Relaxed structures: MoB

Films of MoB with (110) faces were cut to different thicknesses. Each has the bulk's composition, and bare surfaces. The in-plane lattice was held at the bulk's, and all atoms relaxed.

MoB (I41/amd), relaxed in PBE (VASP):
{"group": "I4_1/amd", "origin": 2, "cell": {"a": 3.127, "c": 17.025}, "sites": [["B", "8e", 0, 0.25, 0.2198], ["Mo", "8e", 0, 0.25, 0.0719]]}

The (110) surface of MoB (I41/amd), 4.4 Å film, relaxed in PBE (VASP):
16
Lattice="4.4218 0 0 -2.2109 8.5129 0 0 0 16.3158" pbc="T T F"
B 3.285 1.413 6.809
B 2.242 2.843 6.808
B -0.031 5.67 6.808
B -1.075 7.1 6.809
Mo 1.098 0.865 7.161
Mo 0.008 3.392 7.16
Mo 2.203 5.121 7.16
Mo 1.113 7.648 7.161
Mo 3.308 0.865 9.156
Mo 2.219 3.392 9.155
Mo -0.008 5.121 9.155
Mo -1.097 7.648 9.156
B 1.075 1.413 9.508
B 0.031 2.843 9.507
B 2.18 5.669 9.507
B 1.136 7.1 9.508

The (110) surface of MoB (I41/amd), 5.5 Å film, relaxed in PBE (VASP):
20
Lattice="4.4218 0 0 -2.2109 8.5129 0 0 0 17.4211" pbc="T T F"
B 2.24 2.701 6.518
B -0.029 5.812 6.518
Mo 0.008 3.392 6.663
Mo 2.203 5.12 6.663
B 3.298 1.519 7.379
B -1.087 6.994 7.379
Mo 1.108 0.927 7.677
Mo 1.103 7.586 7.677
B 0 2.607 8.711
Mo 2.211 3.391 8.711
Mo 0 5.122 8.711
B 2.211 5.906 8.711
Mo 3.314 0.927 9.744
Mo -1.103 7.586 9.744
B 1.124 1.519 10.042
B 1.087 6.994 10.042
Mo -0.008 3.392 10.758
Mo 2.219 5.12 10.758
B 2.182 2.701 10.903
B 0.029 5.812 10.903

The (110) surface of MoB (I41/amd), 6.6 Å film, relaxed in PBE (VASP):
24
Lattice="4.4218 0 0 -2.2109 8.5129 0 0 0 18.5263" pbc="T T F"
B 2.234 2.755 6.579
B -0.023 5.758 6.579
Mo 0.004 3.402 6.741
Mo 2.207 5.111 6.741
B 3.278 1.446 7.136
B -1.067 7.067 7.136
Mo 1.081 0.917 7.589
Mo 1.13 7.596 7.589
B 0.016 2.687 8.813
Mo 2.236 3.381 8.825
Mo -0.025 5.132 8.825
B 2.195 5.825 8.813
Mo 3.292 0.876 9.701
B 1.089 1.569 9.714
B 1.121 6.944 9.714
Mo -1.081 7.637 9.701
Mo 0.024 3.34 10.938
Mo 2.186 5.173 10.938
B 2.25 2.81 11.391
B -0.039 5.703 11.391
Mo 1.101 0.854 11.785
Mo 1.109 7.659 11.785
B 3.293 1.501 11.948
B -1.083 7.011 11.948

The (110) surface of MoB (I41/amd), 6.6 Å film, relaxed in LDA (CP2K):
24
Lattice="4.3621 0 0 -2.181 8.4045 0 0 0 18.5263" pbc="T T F"
B 2.202 2.718 6.616
B -0.021 5.687 6.616
Mo 0.004 3.358 6.773
Mo 2.178 5.046 6.773
B 3.234 1.421 7.16
B -1.053 6.983 7.16
Mo 1.067 0.905 7.607
Mo 1.114 7.5 7.607
B 0.015 2.655 8.82
Mo 2.205 3.336 8.835
Mo -0.024 5.069 8.835
B 2.166 5.75 8.82
Mo 3.247 0.867 9.692
B 1.075 1.548 9.706
B 1.106 6.857 9.706
Mo -1.066 7.538 9.692
Mo 0.023 3.297 10.919
Mo 2.158 5.107 10.919
B 2.219 2.781 11.366
B -0.038 5.624 11.366
Mo 1.087 0.844 11.753
Mo 1.094 7.561 11.753
B 3.25 1.484 11.911
B -1.069 6.92 11.911
